Crystal record: Mg7Bi2 (P-31m)

Mg7Bi2 was derived from In7Bi2 (P-31m) by replacing In by Mg.

The geometry is from r2SCAN (our DFT code, 500 eV cutoff) under symmetry constraints. Values from the machine-learned potential PET-MAD-S 1.6 follow a separate relaxation.

Computing times, on virtual CPUs of a shared AMD EPYC server
Method | k-points | One run
r2SCAN (our DFT code) | 7×7×4 | 56 s on 1 CPU
r2SCAN (VASP) | 7×7×4 | not given
HLE17 (VASP) | 7×7×4 | not given
HSE06 (our DFT code) | 7×7×4 | 2 min on 6 CPUs
PET-MAD-S 1.6 | n/a | under 1 s on 1 CPU
One run is the wall time to compute the 9-atom cell from scratch, at fixed geometry with those k-points, plus any analysis of its bands, orbitals and charges, which differs between methods.

The density of states is a broadened average over interpolated bands, and can be 20% or more from the value at the Fermi level itself.

The crystal is trigonal (P-31m). Its primitive cell in extended XYZ format, in Å:
9
Lattice="5.8283 0 0 -2.9142 5.0475 0 0 0 7.5373" pbc="T T T"
Mg 0 0 0
Mg 1.92 0 2.548
Mg 3.908 0 4.989
Mg -0.96 1.663 2.548
Mg -1.954 3.385 4.989
Mg 1.954 3.385 2.548
Mg 0.96 1.663 4.989
Bi 0 3.365 0
Bi 2.914 1.682 0

At 0 K, PET-MAD-S 1.6 finds no imaginary vibration in a supercell of 72 atoms.

Formation energy (eV/atom): r2SCAN gives −0.007, PET-MAD-S 1.6 gives −0.011
Volume per atom (Å³): r2SCAN gives 24.64, PET-MAD-S 1.6 gives 24.42
Bulk modulus (GPa): PET-MAD-S 1.6 gives 44
Density of states at E_F (states/eV per atom): r2SCAN gives 0.40

It has no band gap in r2SCAN, and the states at the Fermi level are mainly Mg p, Mg s and Bi p. It has none in HSE06 either. With 9×9×6 k-points in place of 7×7×4, r2SCAN gives a density of states at E_F of 0.44 states/eV per atom.